Relaxed structures: TiAlN2

One point defect at a time was put into TiAlN2: Al vacancy; Ti-on-Al antisite. The perfect cell has 32 atoms. Its lattice was held, and the atoms relaxed.

TiAlN2 (I-42d), relaxed in r2SCAN (our DFT code):
{"group": "I-42d", "cell": {"a": 4.517, "c": 8.857}, "sites": [["Al", "4a", 0, 0, 0], ["N", "8d", 0.2331, 0.25, 0.125], ["Ti", "4b", 0, 0, 0.5]]}

TiAlN2 (I-42d), relaxed in LDA (our DFT code):
{"group": "I-42d", "cell": {"a": 4.476, "c": 8.739}, "sites": [["Al", "4a", 0, 0, 0], ["N", "8d", 0.2355, 0.25, 0.125], ["Ti", "4b", 0, 0, 0.5]]}

A neutral Al vacancy in TiAlN2 (I-42d), 32-atom cell, relaxed in r2SCAN (our DFT code):
{"group": "I-4", "cell": {"a": 6.388, "c": 17.715}, "sites": [["Al", "2a", 0, 0, 0], ["Al", "2b", 0, 0, 0.5], ["Al", "2c", 0, 0.5, 0.25], ["Al", "8g", 0.2457, 0.7496, 0.1252], ["N", "8g", 0.0017, 0.2288, 0.8203], ["N", "8g", 0.0049, 0.7538, 0.0607], ["N", "8g", 0.0078, 0.2578, 0.3118], ["N", "8g", 0.0113, 0.7591, 0.5633], ["Ti", "4e", 0, 0, 0.2465], ["Ti", "4f", 0, 0.5, 0.5011], ["Ti", "8g", 0.248, 0.7485, 0.8753]]}

A neutral Al vacancy in TiAlN2 (I-42d), 32-atom cell, relaxed in PBEsol (VASP):
{"group": "I-4", "cell": {"a": 6.378, "c": 17.648}, "sites": [["Al", "2a", 0, 0, 0], ["Al", "2b", 0, 0, 0.5], ["Al", "2c", 0, 0.5, 0.25], ["Al", "8g", 0.2458, 0.7499, 0.1254], ["N", "8g", 0.0003, 0.2297, 0.8198], ["N", "8g", 0.0041, 0.7528, 0.0608], ["N", "8g", 0.0066, 0.2565, 0.3119], ["N", "8g", 0.0101, 0.7577, 0.5632], ["Ti", "4e", 0, 0, 0.2468], ["Ti", "4f", 0, 0.5, 0.5011], ["Ti", "8g", 0.2485, 0.7488, 0.8753]]}

A neutral Al vacancy in TiAlN2 (I-42d), 32-atom cell, relaxed in LDA (our DFT code):
{"group": "I-4", "cell": {"a": 6.33, "c": 17.478}, "sites": [["Al", "2a", 0, 0, 0], ["Al", "2b", 0, 0, 0.5], ["Al", "2c", 0, 0.5, 0.25], ["Al", "8g", 0.2462, 0.75, 0.1255], ["N", "8g", 0.0003, 0.2294, 0.8198], ["N", "8g", 0.0043, 0.7529, 0.0608], ["N", "8g", 0.0067, 0.2568, 0.3119], ["N", "8g", 0.0102, 0.7577, 0.5631], ["Ti", "4e", 0, 0, 0.247], ["Ti", "4f", 0, 0.5, 0.501], ["Ti", "8g", 0.2486, 0.7486, 0.8752]]}

A neutral Ti-on-Al antisite in TiAlN2 (I-42d), 32-atom cell, relaxed in r2SCAN (our DFT code):
{"group": "I-4", "cell": {"a": 6.388, "c": 17.715}, "sites": [["Al", "2a", 0, 0, 0], ["Al", "2b", 0, 0, 0.5], ["Al", "2c", 0, 0.5, 0.25], ["Al", "8g", 0.2487, 0.2499, 0.8747], ["N", "8g", 0.0043, 0.2421, 0.8162], ["N", "8g", 0.0055, 0.7559, 0.0621], ["N", "8g", 0.0113, 0.7555, 0.5605], ["N", "8g", 0.0122, 0.2659, 0.3137], ["Ti", "2d", 0, 0.5, 0.75], ["Ti", "4e", 0, 0, 0.2555], ["Ti", "4f", 0, 0.5, 0.0027], ["Ti", "8g", 0.2394, 0.2496, 0.6274]]}

A neutral Ti-on-Al antisite in TiAlN2 (I-42d), 32-atom cell, relaxed in PBEsol (VASP):
{"group": "I-4", "cell": {"a": 6.378, "c": 17.648}, "sites": [["Al", "2a", 0, 0, 0], ["Al", "2b", 0, 0, 0.5], ["Al", "2c", 0, 0.5, 0.25], ["Al", "8g", 0.2494, 0.2498, 0.8751], ["N", "8g", 0.0044, 0.2454, 0.8153], ["N", "8g", 0.0054, 0.7553, 0.062], ["N", "8g", 0.0084, 0.7556, 0.5613], ["N", "8g", 0.0102, 0.2621, 0.3133], ["Ti", "2d", 0, 0.5, 0.75], ["Ti", "4e", 0, 0, 0.2532], ["Ti", "4f", 0, 0.5, 0.0011], ["Ti", "8g", 0.2453, 0.2486, 0.6263]]}

A neutral Ti-on-Al antisite in TiAlN2 (I-42d), 32-atom cell, relaxed in LDA (our DFT code):
{"group": "I-4", "cell": {"a": 6.33, "c": 17.478}, "sites": [["Al", "2a", 0, 0, 0], ["Al", "2b", 0, 0, 0.5], ["Al", "2c", 0, 0.5, 0.25], ["Al", "8g", 0.2494, 0.2498, 0.8751], ["N", "8g", 0.0045, 0.2457, 0.8154], ["N", "8g", 0.0055, 0.7553, 0.0619], ["N", "8g", 0.0084, 0.7557, 0.5614], ["N", "8g", 0.0103, 0.262, 0.3133], ["Ti", "2d", 0, 0.5, 0.75], ["Ti", "4e", 0, 0, 0.253], ["Ti", "4f", 0, 0.5, 0.001], ["Ti", "8g", 0.2456, 0.2484, 0.6264]]}
